Relaxed structures: Hf2S2SeTe

In Hf2S2SeTe, one Te atom in 4 was replaced by Cl, I or Bi. All runs used one cell of 24 atoms, in which the atoms and the lattice relaxed.

Hf2S2SeTe (P3m1), relaxed in r2SCAN+D3(BJ):
{"group": "P3m1", "cell": {"a": 3.736, "c": 12.452}, "sites": [["Hf", "1b", "1/3", "2/3", 0.0215], ["Hf", "1b", "1/3", "2/3", 0.5001], ["S", "1c", "2/3", "1/3", 0.1269], ["S", "1c", "2/3", "1/3", 0.61], ["Se", "1a", 0, 0, 0.3727], ["Te", "1a", 0, 0, 0.8689]]}

Cl substituting for Te in Hf2S2SeTe (P3m1), 1 in 4, relaxed in r2SCAN+D3(BJ):
{"group": "P3m1", "cell": {"a": 7.412, "c": 12.428}, "sites": [["Cl", "1a", 0, 0, 0.1028], ["Hf", "1c", "2/3", "1/3", 0.4997], ["Hf", "1c", "2/3", "1/3", 0.9826], ["Hf", "3d", 0.1666, 0.3332, 0.5003], ["Hf", "3d", 0.1691, 0.3383, 0.9813], ["S", "1b", "1/3", "2/3", 0.389], ["S", "1b", "1/3", "2/3", 0.8717], ["S", "3d", 0.3309, 0.1654, 0.8744], ["S", "3d", 0.3327, 0.1664, 0.3883], ["Se", "1a", 0, 0, 0.6289], ["Se", "3d", 0.5003, 0.0005, 0.6285], ["Te", "3d", 0.0015, 0.5007, 0.1357]]}

Cl substituting for Te in Hf2S2SeTe (P3m1), 1 in 4, relaxed in rVV10:
{"group": "P3m1", "cell": {"a": 7.494, "c": 12.398}, "sites": [["Cl", "1a", 0, 0, 0.1048], ["Hf", "1c", "2/3", "1/3", 0.4992], ["Hf", "1c", "2/3", "1/3", 0.9819], ["Hf", "3d", 0.1665, 0.3331, 0.4997], ["Hf", "3d", 0.1694, 0.3388, 0.9809], ["S", "1b", "1/3", "2/3", 0.387], ["S", "1b", "1/3", "2/3", 0.8696], ["S", "3d", 0.3308, 0.1654, 0.8725], ["S", "3d", 0.3327, 0.1664, 0.3861], ["Se", "1a", 0, 0, 0.6314], ["Se", "3d", 0.5003, 0.0005, 0.6309], ["Te", "3d", 0.0013, 0.5007, 0.1386]]}

I substituting for Te in Hf2S2SeTe (P3m1), 1 in 4, relaxed in r2SCAN+D3(BJ):
{"group": "P3m1", "cell": {"a": 7.462, "c": 12.439}, "sites": [["Hf", "1c", "2/3", "1/3", 0.4998], ["Hf", "1c", "2/3", "1/3", 0.9797], ["Hf", "3d", 0.1667, 0.3334, 0.5002], ["Hf", "3d", 0.1705, 0.3411, 0.9782], ["I", "1a", 0, 0, 0.1338], ["S", "1b", "1/3", "2/3", 0.3896], ["S", "1b", "1/3", "2/3", 0.8681], ["S", "3d", 0.3301, 0.165, 0.8737], ["S", "3d", 0.3332, 0.1666, 0.3891], ["Se", "1a", 0, 0, 0.6276], ["Se", "3d", 0.5002, 0.0005, 0.6275], ["Te", "3d", 0.0011, 0.5005, 0.1317]]}

I substituting for Te in Hf2S2SeTe (P3m1), 1 in 4, relaxed in rVV10:
{"group": "P3m1", "cell": {"a": 7.546, "c": 12.41}, "sites": [["Hf", "1c", "2/3", "1/3", 0.4993], ["Hf", "1c", "2/3", "1/3", 0.979], ["Hf", "3d", 0.1667, 0.3334, 0.4996], ["Hf", "3d", 0.1708, 0.3415, 0.9776], ["I", "1a", 0, 0, 0.1364], ["S", "1b", "1/3", "2/3", 0.3876], ["S", "1b", "1/3", "2/3", 0.8658], ["S", "3d", 0.3299, 0.165, 0.8719], ["S", "3d", 0.3333, 0.1666, 0.3871], ["Se", "1a", 0, 0, 0.6301], ["Se", "3d", 0.5003, 0.0005, 0.63], ["Te", "3d", 0.001, 0.5005, 0.1344]]}

Bi substituting for Te in Hf2S2SeTe (P3m1), 1 in 4, relaxed in r2SCAN+D3(BJ):
{"group": "P3m1", "cell": {"a": 7.418, "c": 12.581}, "sites": [["Bi", "1a", 0, 0, 0.1471], ["Hf", "1c", "2/3", "1/3", 0.5005], ["Hf", "1c", "2/3", "1/3", 0.9764], ["Hf", "3d", 0.1668, 0.3336, 0.5013], ["Hf", "3d", 0.1672, 0.3343, 0.9746], ["S", "1b", "1/3", "2/3", 0.3911], ["S", "1b", "1/3", "2/3", 0.8698], ["S", "3d", 0.333, 0.1665, 0.3913], ["S", "3d", 0.3343, 0.1671, 0.8709], ["Se", "1a", 0, 0, 0.6279], ["Se", "3d", 0.5001, 0.0003, 0.6279], ["Te", "3d", 0.5004, 0.0008, 0.1298]]}

Bi substituting for Te in Hf2S2SeTe (P3m1), 1 in 4, relaxed in rVV10:
{"group": "P3m1", "cell": {"a": 7.493, "c": 12.584}, "sites": [["Bi", "1a", 0, 0, 0.1506], ["Hf", "1c", "2/3", "1/3", 0.5], ["Hf", "1c", "2/3", "1/3", 0.9755], ["Hf", "3d", 0.1669, 0.3338, 0.5012], ["Hf", "3d", 0.1673, 0.3346, 0.9735], ["S", "1b", "1/3", "2/3", 0.3893], ["S", "1b", "1/3", "2/3", 0.8672], ["S", "3d", 0.3328, 0.1664, 0.3895], ["S", "3d", 0.3342, 0.1671, 0.8688], ["Se", "1a", 0, 0, 0.6305], ["Se", "3d", 0.5003, 0.0005, 0.6305], ["Te", "3d", 0.5004, 0.0007, 0.1321]]}
